Relaxed structures: Mg2CdTeO6

One point defect at a time was put into Mg2CdTeO6: Mg vacancy (site 2 of 2); Cd vacancy; Te vacancy. The perfect cell has 40 atoms. Its lattice was held, and the atoms relaxed.

Mg2CdTeO6 (R3), relaxed in PBEsol:
{"group": "R3", "cell": {"a": 5.285, "c": 14.264}, "sites": [["Cd", "3a", 0, 0, 0.2144], ["Mg", "3a", 0, 0, 0.4877], ["Mg", "3a", 0, 0, 0.9998], ["O", "9b", 0.0055, 0.3558, 0.4247], ["O", "9b", 0.0316, 0.7349, 0.6018], ["Te", "3a", 0, 0, 0.6914]]}

A neutral Mg vacancy (site 2 of 2) in Mg2CdTeO6 (R3), 40-atom cell, spin-polarized, relaxed in r2SCAN:
{"group": "R3", "cell": {"a": 10.549, "c": 14.272}, "sites": [["Cd", "3a", 0, 0, 0.7871], ["Cd", "9b", 0.1754, 0.8243, 0.1267], ["Mg", "3a", 0, 0, 0.0038], ["Mg", "9b", 0.0009, 0.5, 0.5127], ["Mg", "9b", 0.1657, 0.8271, 0.3331], ["O", "9b", 0.0043, 0.8123, 0.5776], ["O", "9b", 0.0046, 0.8441, 0.2392], ["O", "9b", 0.0053, 0.3256, 0.574], ["O", "9b", 0.0104, 0.6433, 0.4011], ["O", "9b", 0.017, 0.154, 0.3867], ["O", "9b", 0.0194, 0.2007, 0.73], ["O", "9b", 0.1651, 0.1553, 0.9111], ["O", "9b", 0.1741, 0.4807, 0.7314], ["Te", "3a", 0, 0, 0.3075], ["Te", "9b", 0.1679, 0.3367, 0.6423]]}

A neutral Mg vacancy (site 2 of 2) in Mg2CdTeO6 (R3), 40-atom cell, spin-polarized, relaxed in PBEsol:
{"group": "R3", "cell": {"a": 10.569, "c": 14.264}, "sites": [["Cd", "3a", 0, 0, 0.7867], ["Cd", "9b", 0.1745, 0.8248, 0.1262], ["Mg", "3a", 0, 0, 0.0041], ["Mg", "9b", 0.0006, 0.4999, 0.5129], ["Mg", "9b", 0.1658, 0.8276, 0.333], ["O", "9b", 0.0032, 0.8122, 0.5769], ["O", "9b", 0.0041, 0.3246, 0.5737], ["O", "9b", 0.0062, 0.844, 0.2391], ["O", "9b", 0.0106, 0.644, 0.4016], ["O", "9b", 0.0156, 0.1542, 0.3873], ["O", "9b", 0.0193, 0.2, 0.7305], ["O", "9b", 0.1638, 0.1547, 0.9108], ["O", "9b", 0.1739, 0.4805, 0.732], ["Te", "3a", 0, 0, 0.3079], ["Te", "9b", 0.1682, 0.8318, 0.6418]]}

A neutral Cd vacancy in Mg2CdTeO6 (R3), 40-atom cell, spin-polarized, relaxed in r2SCAN:
{"group": "R3", "cell": {"a": 10.549, "c": 14.272}, "sites": [["Cd", "9b", 0.0012, 0.5018, 0.7876], ["Mg", "3a", 0, 0, 0.5122], ["Mg", "3a", 0, 0, 0.985], ["Mg", "9b", 0.0105, 0.5062, 0.5123], ["Mg", "9b", 0.1661, 0.8326, 0.3344], ["O", "9b", 0.002, 0.8268, 0.5769], ["O", "9b", 0.0055, 0.3248, 0.5747], ["O", "9b", 0.0061, 0.8432, 0.2422], ["O", "9b", 0.015, 0.1479, 0.3972], ["O", "9b", 0.0176, 0.6487, 0.3987], ["O", "9b", 0.02, 0.208, 0.7325], ["O", "9b", 0.1704, 0.6789, 0.5779], ["O", "9b", 0.181, 0.4803, 0.7301], ["Te", "3a", 0, 0, 0.3079], ["Te", "9b", 0.0005, 0.5026, 0.3079]]}

A neutral Cd vacancy in Mg2CdTeO6 (R3), 40-atom cell, spin-polarized, relaxed in PBEsol:
{"group": "R3", "cell": {"a": 10.569, "c": 14.264}, "sites": [["Cd", "9b", 0.0021, 0.5013, 0.788], ["Mg", "3a", 0, 0, 0.5133], ["Mg", "3a", 0, 0, 0.9854], ["Mg", "9b", 0.0118, 0.5067, 0.5118], ["Mg", "9b", 0.1668, 0.8318, 0.3354], ["O", "9b", 0.001, 0.8252, 0.5763], ["O", "9b", 0.0028, 0.3242, 0.5738], ["O", "9b", 0.0064, 0.8423, 0.2424], ["O", "9b", 0.0143, 0.1478, 0.3982], ["O", "9b", 0.0155, 0.6479, 0.3999], ["O", "9b", 0.0208, 0.2062, 0.7316], ["O", "9b", 0.172, 0.6808, 0.5768], ["O", "9b", 0.1819, 0.4834, 0.7296], ["Te", "3a", 0, 0, 0.3076], ["Te", "9b", 0.0008, 0.5009, 0.3083]]}

A neutral Te vacancy in Mg2CdTeO6 (R3), 40-atom cell, spin-polarized, relaxed in r2SCAN:
{"group": "R3", "cell": {"a": 10.549, "c": 14.272}, "sites": [["Cd", "3a", 0, 0, 0.7839], ["Cd", "9b", 0.1639, 0.8289, 0.1138], ["Mg", "3a", 0, 0, 0.0014], ["Mg", "3a", 0, 0, 0.5083], ["Mg", "9b", 0.0036, 0.4992, 0.9984], ["Mg", "9b", 0.0086, 0.5015, 0.5097], ["O", "9b", 0.0026, 0.3401, 0.2454], ["O", "9b", 0.0101, 0.8299, 0.5736], ["O", "9b", 0.0142, 0.8088, 0.2359], ["O", "9b", 0.0166, 0.7044, 0.7284], ["O", "9b", 0.0168, 0.2008, 0.7302], ["O", "9b", 0.0303, 0.1613, 0.4157], ["O", "9b", 0.1683, 0.1546, 0.9089], ["O", "9b", 0.1847, 0.4814, 0.7334], ["Te", "9b", 0.1663, 0.3346, 0.6421]]}

A neutral Te vacancy in Mg2CdTeO6 (R3), 40-atom cell, spin-polarized, relaxed in PBEsol:
{"group": "R3", "cell": {"a": 10.569, "c": 14.264}, "sites": [["Cd", "3a", 0, 0, 0.7821], ["Cd", "9b", 0.1641, 0.8301, 0.1205], ["Mg", "3a", 0, 0, 0.0013], ["Mg", "3a", 0, 0, 0.5043], ["Mg", "9b", 0.0059, 0.5019, 0.5113], ["Mg", "9b", 0.0118, 0.502, 0], ["O", "9b", 0.0035, 0.3291, 0.5769], ["O", "9b", 0.0074, 0.8296, 0.5743], ["O", "9b", 0.0158, 0.7017, 0.7291], ["O", "9b", 0.0165, 0.1532, 0.4118], ["O", "9b", 0.0168, 0.2008, 0.7304], ["O", "9b", 0.0179, 0.8126, 0.2338], ["O", "9b", 0.1671, 0.1533, 0.9083], ["O", "9b", 0.1827, 0.4808, 0.7329], ["Te", "9b", 0.1666, 0.3343, 0.6414]]}
